Relaxed structures: FeCu3

Films of FeCu3 with (110) faces were cut to different thicknesses. Each has the bulk's composition, and bare surfaces. Indices refer to the conventional cell of the ordered crystal (P4/mmm). On the cubic axes of the simpler crystal in which Fe and Cu aren't told apart, (110) is of the type {100}. The in-plane lattice was held at the bulk's, and all atoms relaxed.

The (110) surface of FeCu3 (P4/mmm), 3.6 Å film, spin-polarized, relaxed in PBE (VASP):
8
Lattice="7.404 0 0 0 3.5954 0 0 0 14.7953" pbc="T T F"
Cu 1.895 0 6.526
Cu 5.509 0 6.526
Cu 3.702 1.798 6.522
Fe 0 1.798 6.615
Fe 0 0 8.18
Cu 3.702 0 8.274
Cu 1.895 1.798 8.269
Cu 5.509 1.798 8.269

The (110) surface of FeCu3 (P4/mmm), 7.2 Å film, spin-polarized, relaxed in PBE (VASP):
16
Lattice="7.404 0 0 0 3.5954 0 0 0 18.3858" pbc="T T F"
Cu 1.857 0 6.523
Cu 5.546 0 6.523
Cu 3.702 1.798 6.494
Fe 0 1.798 6.641
Fe 0 0 8.273
Cu 3.702 0 8.267
Cu 1.888 1.798 8.299
Cu 5.516 1.798 8.299
Cu 1.888 0 10.087
Cu 5.516 0 10.087
Fe 0 1.798 10.112
Cu 3.702 1.798 10.119
Fe 0 0 11.745
Cu 3.702 0 11.892
Cu 1.857 1.798 11.863
Cu 5.546 1.798 11.863
